AgNiAsI (R3m)

AgNiAsI was built from AgNiAsCl (R3m; itself made from AgNiSe2 by substitution) by replacing Cl by I.

We optimised the atoms and lattice with plane-wave PBE in VASP, keeping the symmetry. For comparison we relaxed it with the machine-learned potential PET-OMat-S.

Computing times, on virtual CPUs of a shared server
Method | k-points | One run
PBE (VASP) | 12×12×12 | 2.5 min on 1 CPU
PET-OMat-S | n/a | under 1 s on 1 CPU
One run is the wall time to compute the 4-atom cell from scratch, at fixed geometry with those k-points, plus any analysis of its bands, orbitals and charges, which differs between methods.

The density of states is a broadened average over interpolated bands, and can be 20% or more from the value at the Fermi level itself. The properties listed below are for a state with no moment on Ni. The formation energy's elemental references include the I2 molecule. The Fermi velocity is from interpolated bands, which at times puts it 10 to 20% too low.

data_AgNiAsI
_symmetry_space_group_name_H-M 'R3m'
_symmetry_Int_Tables_number 160
_cell_length_a 3.799
_cell_length_b 3.799
_cell_length_c 21.493
_cell_angle_alpha 90
_cell_angle_beta 90
_cell_angle_gamma 120
loop_
_atom_site_label
_atom_site_fract_x
_atom_site_fract_y
_atom_site_fract_z
I1 0 0 0.7316
Ni1 0 0 0.991
As1 0 0 0.271
Ag1 0 0 0.8624

Property | Method and value
Formation energy (eV/atom) | PBE gives 0.021, PET-OMat-S gives 0.017
Volume per atom (Å³) | PBE gives 22.39, PET-OMat-S gives 22.35
Bulk modulus (GPa) | PET-OMat-S gives 56
Density of states at E_F (states/eV per atom) | PBE gives 0.66
Mean Fermi velocity (10⁵ m/s) | PBE gives 3.7

It has no band gap in PBE.

At 0 K, PET-OMat-S finds no imaginary vibration in a supercell of 16 atoms. In PBE it is unstable against its elements.